Relaxed structures: Sr2MgWO6

Biaxial strain was applied to Sr2MgWO6 in the (001) plane. Positive strain is tensile. The atoms and the rest of the lattice relaxed, so that the only stress is the imposed one.

Sr2MgWO6 (I4/m), relaxed in revPBE+SOC (our DFT code):
{"group": "I4/m", "cell": {"a": 5.668, "c": 8.1}, "sites": [["Mg", "2a", 0, 0, 0], ["O", "4e", 0, 0, 0.2602], ["O", "8h", 0.2005, 0.7223, 0.5], ["Sr", "4d", 0, 0.5, 0.25], ["W", "2b", 0, 0, 0.5]]}

Sr2MgWO6 (I4/m), relaxed in PBEsol (CP2K):
{"group": "I4/m", "cell": {"a": 5.581, "c": 7.987}, "sites": [["Mg", "2a", 0, 0, 0], ["O", "4e", 0, 0, 0.2601], ["O", "8h", 0.2032, 0.7239, 0.5], ["Sr", "4d", 0, 0.5, 0.25], ["W", "2b", 0, 0, 0.5]]}

Sr2MgWO6 (I4/m), -1% biaxial strain in the (001) plane, relaxed in PBE (VASP):
{"group": "I4/m", "cell": {"a": 5.571, "c": 8.117}, "sites": [["Mg", "2a", 0, 0, 0], ["O", "4e", 0, 0, 0.26], ["O", "8h", 0.201, 0.7175, 0.5], ["Sr", "4d", 0, 0.5, 0.25], ["W", "2b", 0, 0, 0.5]]}

Sr2MgWO6 (I4/m), -1% biaxial strain in the (001) plane, relaxed in revPBE+SOC (our DFT code):
{"group": "I4/m", "cell": {"a": 5.611, "c": 8.166}, "sites": [["Mg", "2a", 0, 0, 0], ["O", "4e", 0, 0, 0.2613], ["O", "8h", 0.1994, 0.7189, 0.5], ["Sr", "4d", 0, 0.5, 0.25], ["W", "2b", 0, 0, 0.5]]}

Sr2MgWO6 (I4/m), -1% biaxial strain in the (001) plane, relaxed in r2SCAN (our DFT code):
{"group": "I4/m", "cell": {"a": 5.514, "c": 8.034}, "sites": [["Mg", "2a", 0, 0, 0], ["O", "4e", 0, 0, 0.26], ["O", "8h", 0.2033, 0.7196, 0.5], ["Sr", "4d", 0, 0.5, 0.25], ["W", "2b", 0, 0, 0.5]]}

Sr2MgWO6 (I4/m), -1% biaxial strain in the (001) plane, relaxed in PBEsol (CP2K):
{"group": "I4/m", "cell": {"a": 5.525, "c": 8.048}, "sites": [["Mg", "2a", 0, 0, 0], ["O", "4e", 0, 0, 0.261], ["O", "8h", 0.201, 0.7197, 0.5], ["Sr", "4d", 0, 0.5, 0.25], ["W", "2b", 0, 0, 0.5]]}

Sr2MgWO6 (I4/m), -2% biaxial strain in the (001) plane, relaxed in PBE (VASP):
{"group": "I4/m", "cell": {"a": 5.514, "c": 8.189}, "sites": [["Mg", "2a", 0, 0, 0], ["O", "4e", 0, 0, 0.2612], ["O", "8h", 0.199, 0.7135, 0.5], ["Sr", "4d", 0, 0.5, 0.25], ["W", "2b", 0, 0, 0.5]]}

Sr2MgWO6 (I4/m), -2% biaxial strain in the (001) plane, relaxed in revPBE+SOC (our DFT code):
{"group": "I4/m", "cell": {"a": 5.554, "c": 8.239}, "sites": [["Mg", "2a", 0, 0, 0], ["O", "4e", 0, 0, 0.2626], ["O", "8h", 0.1978, 0.7152, 0.5], ["Sr", "4d", 0, 0.5, 0.25], ["W", "2b", 0, 0, 0.5]]}

Sr2MgWO6 (I4/m), -2% biaxial strain in the (001) plane, relaxed in r2SCAN (our DFT code):
{"group": "I4/m", "cell": {"a": 5.459, "c": 8.104}, "sites": [["Mg", "2a", 0, 0, 0], ["O", "4e", 0, 0, 0.2612], ["O", "8h", 0.2007, 0.7151, 0.5], ["Sr", "4d", 0, 0.5, 0.25], ["W", "2b", 0, 0, 0.5]]}

Sr2MgWO6 (I4/m), -2% biaxial strain in the (001) plane, relaxed in PBEsol (CP2K):
{"group": "I4/m", "cell": {"a": 5.469, "c": 8.115}, "sites": [["Mg", "2a", 0, 0, 0], ["O", "4e", 0, 0, 0.2621], ["O", "8h", 0.1985, 0.7154, 0.5], ["Sr", "4d", 0, 0.5, 0.25], ["W", "2b", 0, 0, 0.5]]}

Sr2MgWO6 (I4/m), -3% biaxial strain in the (001) plane, relaxed in PBE (VASP):
{"group": "I4/m", "cell": {"a": 5.458, "c": 8.268}, "sites": [["Mg", "2a", 0, 0, 0], ["O", "4e", 0, 0, 0.2625], ["O", "8h", 0.1965, 0.7091, 0.5], ["Sr", "4d", 0, 0.5, 0.25], ["W", "2b", 0, 0, 0.5]]}

Sr2MgWO6 (I4/m), -3% biaxial strain in the (001) plane, relaxed in revPBE+SOC (our DFT code):
{"group": "I4/m", "cell": {"a": 5.498, "c": 8.317}, "sites": [["Mg", "2a", 0, 0, 0], ["O", "4e", 0, 0, 0.2639], ["O", "8h", 0.1957, 0.7111, 0.5], ["Sr", "4d", 0, 0.5, 0.25], ["W", "2b", 0, 0, 0.5]]}

Sr2MgWO6 (I4/m), -3% biaxial strain in the (001) plane, relaxed in r2SCAN (our DFT code):
{"group": "I4/m", "cell": {"a": 5.403, "c": 8.181}, "sites": [["Mg", "2a", 0, 0, 0], ["O", "4e", 0, 0, 0.2625], ["O", "8h", 0.1979, 0.7105, 0.5], ["Sr", "4d", 0, 0.5, 0.25], ["W", "2b", 0, 0, 0.5]]}

Sr2MgWO6 (I4/m), -3% biaxial strain in the (001) plane, relaxed in PBEsol (CP2K):
{"group": "I4/m", "cell": {"a": 5.413, "c": 8.188}, "sites": [["Mg", "2a", 0, 0, 0], ["O", "4e", 0, 0, 0.2632], ["O", "8h", 0.1955, 0.7107, 0.5], ["Sr", "4d", 0, 0.5, 0.25], ["W", "2b", 0, 0, 0.5]]}

Sr2MgWO6 (I4/m), -3% biaxial strain in the (001) plane, other dimensions held, relaxed in PBE (VASP):
{"group": "I4/m", "cell": {"a": 5.458, "c": 8.052}, "sites": [["Mg", "2a", 0, 0, 0], ["O", "4e", 0, 0, 0.2588], ["O", "8h", 0.1998, 0.7119, 0.5], ["Sr", "4d", 0, 0.5, 0.25], ["W", "2b", 0, 0, 0.5]]}

Sr2MgWO6 (I4/m), -3% biaxial strain in the (001) plane, other dimensions held, relaxed in revPBE+SOC (our DFT code):
{"group": "I4/m", "cell": {"a": 5.498, "c": 8.1}, "sites": [["Mg", "2a", 0, 0, 0], ["O", "4e", 0, 0, 0.2602], ["O", "8h", 0.1985, 0.7135, 0.5], ["Sr", "4d", 0, 0.5, 0.25], ["W", "2b", 0, 0, 0.5]]}

Sr2MgWO6 (I4/m), -3% biaxial strain in the (001) plane, other dimensions held, relaxed in r2SCAN (our DFT code):
{"group": "I4/m", "cell": {"a": 5.403, "c": 7.97}, "sites": [["Mg", "2a", 0, 0, 0], ["O", "4e", 0, 0, 0.2589], ["O", "8h", 0.2016, 0.7136, 0.5], ["Sr", "4d", 0, 0.5, 0.25], ["W", "2b", 0, 0, 0.5]]}

Sr2MgWO6 (I4/m), -3% biaxial strain in the (001) plane, other dimensions held, relaxed in PBEsol (CP2K):
{"group": "I4/m", "cell": {"a": 5.413, "c": 7.987}, "sites": [["Mg", "2a", 0, 0, 0], ["O", "4e", 0, 0, 0.2599], ["O", "8h", 0.1997, 0.714, 0.5], ["Sr", "4d", 0, 0.5, 0.25], ["W", "2b", 0, 0, 0.5]]}
